CrCdTe2 (R3m)

This crystal was derived from CrMnTe2 (R3m; itself made from MnTe by substitution) by replacing Mn by Cd.

How was it computed?
VASP relaxed the cell in PBE, with PBE PAW potentials (Cr_pv, Cd, Te), a 500 eV cutoff, Gaussian smearing of 0.1 eV. That geometry also served for SCAN (GPAW). A copy was also relaxed with the machine-learned potential PET-OMat-S.

Computing times, on virtual CPUs of a shared server
Method | k-points | One run
PBE (VASP) | 11×11×11 | not given
SCAN (GPAW) | 11×11×11 | 20 min on 8 CPUs
PET-OMat-S | n/a | under 1 s on 1 CPU
One run is the wall time to compute the 4-atom cell from scratch, at fixed geometry with those k-points, plus any analysis of its bands, orbitals and charges, which differs between methods.

Bulk CrCdTe2 was computed with parallel spins. At its relaxed geometry under PBE, the lower of two antiparallel starts ends about 25 meV per magnetic atom higher, and no other order was tried.

Where are the atoms?
The crystal is trigonal (R3m). Its primitive cell in POSCAR format:
CrCdTe2
1.0
-4.5422 0 0
2.2711 -3.9336 0
2.2711 1.3112 7.4428
Cr Cd Te
1 1 2
Direct
0.9964 0.4982 0.4946
0.0034 0.0017 0.0051
0.2606 0.1303 0.3909
0.2397 0.6198 0.8595

What does the calculation predict?
Property | Method and value
Formation energy (eV/atom) | PBE gives −0.125, PET-OMat-S gives −0.140
Spin moment per atom (μB) | PBE gives 1.00, SCAN gives 1.00
Volume per atom (Å³) | PBE gives 33.25, PET-OMat-S gives 33.17
Bulk modulus (GPa) | PET-OMat-S gives 38

It has no band gap in PBE, and the states at the Fermi level are mainly Cr d. Local-orbital BLYP in the program SIESTA disagrees on the volume per atom, giving 35.70 Å³. Local-orbital LDA in the program CP2K has no result, as it failed a test of convergence.

What is known of its stability?
At 0 K, PET-OMat-S finds no imaginary vibration in a supercell of 32 atoms.